Relaxed structures: Hf3Zr5N8

The amount of Ti in Hf3Zr5N8 was varied, by putting it in place of one Hf atom (site 2 of 2) in cells of 48 and 32 atoms. In each cell the atoms and the lattice relaxed.

Hf3Zr5N8 (P-6m2), relaxed in LDA (VASP):
{"group": "P-6m2", "cell": {"a": 3.129, "c": 21.568}, "sites": [["Hf", "1f", "2/3", "1/3", 0.5], ["Hf", "2i", "2/3", "1/3", 0.2505], ["N", "2h", "1/3", "2/3", 0.0631], ["N", "2h", "1/3", "2/3", 0.1894], ["N", "2h", "1/3", "2/3", 0.312], ["N", "2h", "1/3", "2/3", 0.4387], ["Zr", "1e", "2/3", "1/3", 0], ["Zr", "2g", 0, 0, 0.1258], ["Zr", "2g", 0, 0, 0.3753]]}

Ti substituting for Hf (site 2 of 2) in Hf3Zr5N8 (P-6m2), 11.1% Ti, relaxed in LDA (VASP):
{"group": "P-62m", "cell": {"a": 5.406, "c": 21.532}, "sites": [["Hf", "2c", "1/3", "2/3", 0], ["Hf", "2e", 0, 0, 0.2487], ["Hf", "4h", "1/3", "2/3", 0.2486], ["N", "6i", 0, 0.6664, 0.1872], ["N", "6i", 0, 0.6667, 0.4368], ["N", "6i", 0, 0.6668, 0.31], ["N", "6i", 0, 0.6697, 0.0602], ["Ti", "1a", 0, 0, 0], ["Zr", "1b", 0, 0, 0.5], ["Zr", "2d", "1/3", "2/3", 0.5], ["Zr", "6i", 0, 0.3322, 0.1235], ["Zr", "6i", 0, 0.3334, 0.3738]]}

Ti substituting for Hf (site 2 of 2) in Hf3Zr5N8 (P-6m2), 16.7% Ti, relaxed in LDA (VASP):
{"group": "P-6m2", "cell": {"a": 3.118, "c": 42.99}, "sites": [["Hf", "1f", "2/3", "1/3", 0.5], ["Hf", "2i", "2/3", "1/3", 0.1227], ["Hf", "2i", "2/3", "1/3", 0.3746], ["N", "2h", "1/3", "2/3", 0.0287], ["N", "2h", "1/3", "2/3", 0.092], ["N", "2h", "1/3", "2/3", 0.1536], ["N", "2h", "1/3", "2/3", 0.217], ["N", "2h", "1/3", "2/3", 0.2804], ["N", "2h", "1/3", "2/3", 0.3439], ["N", "2h", "1/3", "2/3", 0.4055], ["N", "2h", "1/3", "2/3", 0.4692], ["Ti", "1e", "2/3", "1/3", 0], ["Zr", "2g", 0, 0, 0.0599], ["Zr", "2g", 0, 0, 0.1855], ["Zr", "2g", 0, 0, 0.312], ["Zr", "2g", 0, 0, 0.4373], ["Zr", "2i", "2/3", "1/3", 0.2487]]}

Ti substituting for Hf (site 2 of 2) in Hf3Zr5N8 (P-6m2), 16.7% Ti, relaxed in r2SCAN (VASP):
{"group": "P-6m2", "cell": {"a": 3.156, "c": 43.555}, "sites": [["Hf", "1f", "2/3", "1/3", 0.5], ["Hf", "2i", "2/3", "1/3", 0.1229], ["Hf", "2i", "2/3", "1/3", 0.3747], ["N", "2h", "1/3", "2/3", 0.029], ["N", "2h", "1/3", "2/3", 0.0923], ["N", "2h", "1/3", "2/3", 0.1537], ["N", "2h", "1/3", "2/3", 0.2172], ["N", "2h", "1/3", "2/3", 0.2805], ["N", "2h", "1/3", "2/3", 0.3441], ["N", "2h", "1/3", "2/3", 0.4054], ["N", "2h", "1/3", "2/3", 0.4693], ["Ti", "1e", "2/3", "1/3", 0], ["Zr", "2g", 0, 0, 0.0602], ["Zr", "2g", 0, 0, 0.1857], ["Zr", "2g", 0, 0, 0.3121], ["Zr", "2g", 0, 0, 0.4374], ["Zr", "2i", "2/3", "1/3", 0.2488]]}
